Relaxed structures: ZrTiN2

One point defect at a time was put into ZrTiN2: N vacancy; Ti vacancy; Ti-on-Zr antisite. The perfect cell has 28 atoms. Its lattice was held, and the atoms relaxed.

A neutral N vacancy in ZrTiN2 (R-3m), 28-atom cell, relaxed in PBEsol (VASP):
{"group": "R3", "cell": {"a": 8.225, "c": 15.155}, "sites": [["N", "3a", 0, 0, 0.6837], ["N", "9b", 0.0491, 0.8101, 0.8394], ["N", "9b", 0.0494, 0.8102, 0.351], ["N", "9b", 0.144, 0.4281, 0.1725], ["N", "9b", 0.1445, 0.4311, 0.6864], ["Ti", "3a", 0, 0, 0.4289], ["Ti", "9b", 0.0501, 0.7982, 0.0912], ["Ti", "9b", 0.1434, 0.4294, 0.4293], ["Zr", "3a", 0, 0, 0.9291], ["Zr", "9b", 0.0487, 0.8093, 0.5946], ["Zr", "9b", 0.1377, 0.4239, 0.9308]]}

A neutral Ti-on-Zr antisite in ZrTiN2 (R-3m), 28-atom cell, relaxed in PBEsol (VASP):
{"group": "R-3", "cell": {"a": 8.225, "c": 15.155}, "sites": [["N", "6c", 0, 0, 0.245], ["N", "18f", 0.0464, 0.8145, 0.9126], ["N", "18f", 0.0481, 0.8099, 0.4223], ["Ti", "3a", 0, 0, 0], ["Ti", "3b", 0, 0, 0.5], ["Ti", "18f", 0.0485, 0.8138, 0.1649], ["Zr", "18f", 0.0501, 0.8083, 0.6669]]}
